Relaxed structures: HfAgGe

One point defect at a time was put into HfAgGe: Ag-on-Ge antisite; Hf interstitial. The perfect cell has 30 atoms. Its lattice was held, and the atoms relaxed.

A neutral Ag-on-Ge antisite in HfAgGe (I4/mmm), 30-atom cell, relaxed in PBEsol (GPAW):
{"group": "I4", "cell": {"a": 8.61, "c": 14.27}, "sites": [["Ag", "2a", 0, 0, 0.3364], ["Ag", "4b", 0, 0.5, 0.1994], ["Ag", "8c", 0.0975, 0.7999, 0.7004], ["Ag", "8c", 0.1025, 0.7998, 0.1982], ["Ge", "2a", 0, 0, 0.0616], ["Ge", "8c", 0.1003, 0.2998, 0.5624], ["Ge", "8c", 0.1055, 0.3002, 0.8386], ["Hf", "2a", 0, 0, 0.5283], ["Hf", "2a", 0, 0, 0.8737], ["Hf", "8c", 0.1007, 0.3, 0.0255], ["Hf", "8c", 0.1021, 0.3092, 0.3752]]}

A neutral Hf interstitial in HfAgGe (I4/mmm), 30-atom cell, relaxed in PBEsol (GPAW):
31
Lattice="7.701 -3.8505 0 3.8505 7.701 0 5.7758 1.9253 7.1351" pbc="T T T"
Ge 11.44 3.706 1.839
Ge 7.812 3.995 1.839
Ge 3.862 -0.096 1.871
Ge 7.701 0 1.872
Ge 3.839 3.947 1.871
Hf 9.253 -2.062 2.255
Hf 6.149 2.062 2.255
Hf 9.543 1.943 2.394
Hf 5.776 5.776 2.394
Hf 9.71 5.758 2.394
Ag 3.851 1.925 3.353
Hf 7.701 0 4.529
Hf 11.504 0.3 4.641
Hf 11.555 3.835 4.558
Hf 7.697 3.866 4.558
Hf 7.749 7.401 4.641
Ge 5.801 1.915 5.025
Ge 13.452 5.786 5.025
Ge 13.477 1.925 5.07
Ge 9.543 2.02 5.06
Ge 9.709 5.681 5.06
Ag 13.504 -0.043 6.916
Ag 13.449 3.894 6.916
Ag 9.676 0.034 6.959
Ag 15.402 5.776 6.962
Ag 9.576 7.667 6.959
Ag 7.673 1.82 7.053
Ag 11.599 1.915 7.124
Ag 15.355 1.935 7.124
Hf 9.626 3.851 7.133
Ag 11.58 5.881 7.053
